Relaxed structures: LiBaP

In LiBaP, one P atom in 9 (next to 3 Ba and 6 Li) was replaced by C, Ge or Se. All runs used one cell of 27 atoms, in which the atoms and the lattice relaxed.

LiBaP (P31m), relaxed in PBEsol:
{"group": "P31m", "cell": {"a": 7.553, "c": 4.522}, "sites": [["Ba", "3c", 0, 0.4185, 0.5], ["Li", "3c", 0, 0.7641, 0], ["P", "1a", 0, 0, 0.5002], ["P", "2b", "1/3", "2/3", 0]]}

C substituting for P (next to 3 Ba and 6 Li) in LiBaP (P31m), 1 in 9, spin-polarized, relaxed in PBEsol:
{"group": "R3m", "cell": {"a": 12.897, "c": 13.71}, "sites": [["Ba", "9b", 0.1919, 0.3839, 0.1625], ["Ba", "9b", 0.1942, 0.3884, 0.8384], ["Ba", "9b", 0.214, 0.428, 0.496], ["C", "3a", 0, 0, 0.8877], ["Li", "9b", 0.0723, 0.1445, 0.0065], ["Li", "9b", 0.0836, 0.1671, 0.3399], ["Li", "9b", 0.094, 0.188, 0.636], ["P", "3a", 0, 0, 0.1813], ["P", "3a", 0, 0, 0.5035], ["P", "18c", 0.0024, 0.3402, 0.3316]]}

Ge substituting for P (next to 3 Ba and 6 Li) in LiBaP (P31m), 1 in 9, spin-polarized, relaxed in PBEsol:
{"group": "R3m", "cell": {"a": 13.104, "c": 13.644}, "sites": [["Ba", "9b", 0.1916, 0.3832, 0.5], ["Ba", "9b", 0.1924, 0.3849, 0.833], ["Ba", "9b", 0.1937, 0.3875, 0.167], ["Ge", "3a", 0, 0, 0.8334], ["Li", "9b", 0.0773, 0.1547, 0.3321], ["Li", "9b", 0.0782, 0.1563, 0.6644], ["Li", "9b", 0.0787, 0.1575, 0.0034], ["P", "3a", 0, 0, 0.1694], ["P", "3a", 0, 0, 0.4975], ["P", "18c", 0.0013, 0.3344, 0]]}

Se substituting for P (next to 3 Ba and 6 Li) in LiBaP (P31m), 1 in 9, relaxed in PBEsol:
{"group": "R3m", "cell": {"a": 13.051, "c": 13.659}, "sites": [["Ba", "9b", 0.1913, 0.3827, 0.4985], ["Ba", "9b", 0.193, 0.386, 0.1674], ["Ba", "9b", 0.1934, 0.3868, 0.834], ["Li", "9b", 0.0787, 0.1574, 0.3323], ["Li", "9b", 0.082, 0.164, 0.6595], ["Li", "9b", 0.0822, 0.1645, 0.0084], ["P", "3a", 0, 0, 0.1648], ["P", "3a", 0, 0, 0.5041], ["P", "18c", 0.0015, 0.334, 0.6666], ["Se", "3a", 0, 0, 0.8315]]}
